Triclinic CaCdGe2As4 from first principles

This crystal was derived from MgCdGe2As4 (I-4) by rearranging the Mg and Cd atoms into a pattern of space group P1, then replacing Mg by Ca.

Method
We optimised the atoms and lattice with plane-wave r2SCAN in our DFT code. We then ran the hybrid HSE06 (our DFT code) on the result.

Computing times, on virtual CPUs of a shared AMD EPYC server
Method | k-points | One run
r2SCAN (our DFT code) | 5×5×5 | 3.1 min on 16 CPUs
HSE06 (our DFT code) | 5×5×5 | 4.7 min on 16 CPUs
One run is the wall time to compute the 24-atom cell from scratch, at fixed geometry with those k-points, plus any analysis of its bands, orbitals and charges, which differs between methods.

An atom moved by 0.9 Å as the cell relaxed, so its bonds may not be those that it was built with. The cell's proportions changed by 40% as it relaxed.

Structure
The crystal is triclinic (P1). Its primitive cell in POSCAR format:
CaCdGe2As4
1.0
-3.0491 -3.0608 -4.8231
-3.0455 -3.0488 4.8167
-13.3396 7.2588 0.0019
Ca Cd Ge As
3 3 6 12
Direct
0.9185 0.0614 0.0058
0.2674 0.4063 0.33
0.502 0.1535 0.8314
0.6792 0.6617 0.6653
0.9314 0.4162 0.1632
0.2545 0.7388 0.5045
0.5186 0.5015 0.9923
0.8373 0.8201 0.3438
0.1595 0.1634 0.665
0.4143 0.9197 0.1755
0.7425 0.2489 0.4931
0.0978 0.5781 0.8304
0.4622 0.6751 0.8415
0.7765 0.995 0.1974
0.0967 0.3287 0.5201
0.894 0.602 0.9832
0.2117 0.9371 0.3271
0.5399 0.273 0.6394
0.3486 0.5672 0.139
0.6611 0.8759 0.4927
0.9929 0.2194 0.8122
0.3898 0.1204 0.0263
0.7304 0.4527 0.3417
0.0734 0.7839 0.6792

Properties
Band gap (eV): r2SCAN gives 0.54, HSE06 gives 0.72
Formation energy (eV/atom): r2SCAN gives −0.338
Volume per atom (Å³): r2SCAN gives 25.25
Harmonic-mean electron mass (m_e): r2SCAN gives 0.141, HSE06 gives 0.118

In r2SCAN the valence edge is mainly As p; the conduction edge is mainly As p and Cd s. PBEsol in our DFT code disagrees on the band gap, giving 0.00 eV. Local-orbital LDA in the program SIESTA disagrees on the band gap, giving 0.29 eV. The machine-learned potential PET-OMat-S has no result, as it relaxes the crystal to another structure.